Pd7Ge4 (Imm2)

Pd7Ge4 was built from Ni7Ge4 (Imm2) by replacing Ni by Pd.

We optimised the atoms and lattice with plane-wave r2SCAN in VASP, keeping the symmetry. For comparison we relaxed it with PBEsol (GPAW) and the machine-learned potential MACE-MPA-0.

Computing times, on virtual CPUs of a shared Intel Xeon server
Method | k-points | One run
r2SCAN (VASP) | 9×9×9 | not given
PBEsol (GPAW) | 9×9×9 | 11 min on 8 CPUs
MACE-MPA-0 | n/a | under 1 s on 1 CPU
One run is the wall time to compute the 11-atom cell from scratch, at fixed geometry with those k-points, plus any analysis of its bands, orbitals and charges, which differs between methods.

An atom moved by 0.9 Å as the cell relaxed, so its bonds may not be those that it was built with. The density of states is a broadened average over interpolated bands, and can be 20% or more from the value at the Fermi level itself.

The crystal is orthorhombic (Imm2). Its primitive cell in fractional coordinates:
a, b, c = 7.294, 7.294, 7.294 Å; α, β, γ = 149.54°, 69.73°, 118.98°
Pd 0.9658 0.9658 0
Pd 0.4577 0.578 0.8797
Pd 0.6983 0.578 0.1203
Pd 0.0418 0.3581 0.6837
Pd 0.6743 0.3581 0.3163
Pd 0.3936 0.7566 0.6369
Pd 0.1197 0.7566 0.3631
Ge 0.3067 0.3067 0
Ge 0.7154 0.2154 0.5
Ge 0.8275 0.0528 0.7747
Ge 0.2781 0.0528 0.2253

At 0 K, MACE-MPA-0 finds no imaginary vibration at the zone centre.

Method | Formation energy (eV/atom) | Volume per atom (Å³) | Bulk modulus (GPa) | Density of states within 0.4 eV of E_F (states/eV per atom)
r2SCAN | −0.448 | 15.44 | n/a | 0.32
PBEsol | −0.503 | 15.10 | n/a | 0.34
MACE-MPA-0 | −0.476 | 15.90 | 128 | n/a

It has no band gap in r2SCAN, and the states at the Fermi level are mainly Pd d.